Relaxed structures: NiCr2S4

One point defect at a time was put into NiCr2S4: S vacancy; Ni interstitial. The perfect cell has 28 atoms. Its lattice was held, and the atoms relaxed.

A neutral S vacancy in NiCr2S4 (Fd-3m), 28-atom cell, spin-polarized, relaxed in PBEsol (doubtful):
27
Lattice="0 -4.7711 -4.7711 0 -4.7711 4.7711 -9.5423 0 0" pbc="T T T"
Ni -4.731 -4.755 -4.755
S -1.132 -3.692 -3.692
Cr -8.331 -3.576 -3.576
S -3.509 -6.004 -3.531
S -6.01 -3.535 -3.535
Cr -1.199 -5.984 -3.39
Ni -2.549 -2.584 -2.584
S -3.509 -8.302 -1.233
Cr -1.199 -8.162 -1.213
Cr -3.617 -5.964 -1.193
S -5.953 -5.924 -1.153
S -1.248 -5.925 -1.154
Cr -5.972 -3.575 -1.193
S -8.318 -3.517 -1.246
Cr -8.128 -1.212 -1.212
S -5.915 -1.227 -1.227
S -3.638 -3.623 -1.129
Ni -9.519 -4.732 0.039
S -3.638 -5.9 1.148
S -5.926 -3.624 1.147
S -8.434 -1.167 1.087
Cr -5.972 -5.964 1.196
Cr -3.579 -3.564 1.207
S -8.318 -6.017 1.254
S -1.24 -3.521 1.25
Ni -7.196 -2.396 2.375
S -8.434 -3.684 3.605

A neutral Ni interstitial in NiCr2S4 (Fd-3m), 28-atom cell, spin-polarized, relaxed in PBEsol (doubtful):
{"group": "C2", "cell": {"a": 9.542, "b": 9.542, "c": 9.542, "beta": 90.0}, "sites": [["Cr", "4c", 0.1011, 0.1171, 0.9004], ["Cr", "4c", 0.1245, 0.382, 0.6299], ["Cr", "4c", 0.1258, 0.9207, 0.1229], ["Cr", "4c", 0.1298, 0.6356, 0.3737], ["Ni", "2a", 0, 0.4918, 0], ["Ni", "2a", 0, 0.7327, 0], ["Ni", "2b", 0, 0.0106, 0.5], ["Ni", "4c", 0.2424, 0.7685, 0.7417], ["S", "4c", 0.1156, 0.6296, 0.6184], ["S", "4c", 0.1167, 0.8886, 0.8779], ["S", "4c", 0.1199, 0.3911, 0.3847], ["S", "4c", 0.1234, 0.1364, 0.6453], ["S", "4c", 0.1279, 0.1491, 0.1284], ["S", "4c", 0.1282, 0.8841, 0.3612], ["S", "4c", 0.1363, 0.3629, 0.8762], ["S", "4c", 0.1455, 0.6169, 0.1265]]}
